Relaxed structures: Pd2Ni2GeSi3

In Pd2Ni2GeSi3, every Ge atom was replaced by Sn or Pt. Each began in the structure of Pd2Ni2GeSi3, and the atoms and the lattice relaxed within its symmetry.

Pd2Ni2PtSi3 (Pm), held on the lattice of Pd2Ni2GeSi3, relaxed in PBE (VASP):
{"group": "Pm", "cell": {"a": 5.475, "b": 3.447, "c": 5.963, "beta": 90.43}, "sites": [["Ni", "1a", 0.5093, 0, 0.334], ["Ni", "1b", 0.4637, 0.5, 0.6388], ["Pd", "1a", 0.0171, 0, 0.2089], ["Pd", "1b", 0.0119, 0.5, 0.8101], ["Pt", "1a", 0.6222, 0, 0.9145], ["Si", "1a", 0.1936, 0, 0.5829], ["Si", "1b", 0.3765, 0.5, 0.0804], ["Si", "1b", 0.8056, 0.5, 0.4304]]}
